Relaxed structures: CrSe2

A uniaxial stress strained CrSe2 along [11-20]. Positive strain is tensile. The atoms and the rest of the lattice relaxed, so that the only stress is the imposed one.

CrSe2 (P-3m1), +1% uniaxial strain along [11-20], spin-polarized, relaxed in rVV10:
{"group": "C2/m", "cell": {"a": 6.143, "b": 3.591, "c": 5.698, "beta": 90.27}, "sites": [["Cr", "2c", 0, 0, 0.5], ["Se", "4i", 0.1666, 0.5, 0.7535]]}

CrSe2 (P-3m1), +2% uniaxial strain along [11-20], spin-polarized, relaxed in rVV10:
{"group": "C2/m", "cell": {"a": 6.129, "b": 3.626, "c": 5.678, "beta": 90.57}, "sites": [["Cr", "2c", 0, 0, 0.5], ["Se", "4i", 0.1667, 0.5, 0.7532]]}

CrSe2 (P-3m1), +3% uniaxial strain along [11-20], spin-polarized, relaxed in rVV10:
{"group": "C2/m", "cell": {"a": 6.115, "b": 3.662, "c": 5.658, "beta": 90.83}, "sites": [["Cr", "2c", 0, 0, 0.5], ["Se", "4i", 0.1666, 0.5, 0.753]]}

CrSe2 (P-3m1), +3% uniaxial strain along [11-20], other dimensions held, spin-polarized, relaxed in rVV10:
{"group": "C2/m", "cell": {"a": 6.157, "b": 3.662, "c": 5.719, "beta": 90.0}, "sites": [["Cr", "2c", 0, 0, 0.5], ["Se", "4i", 0.1641, 0.5, 0.7503]]}
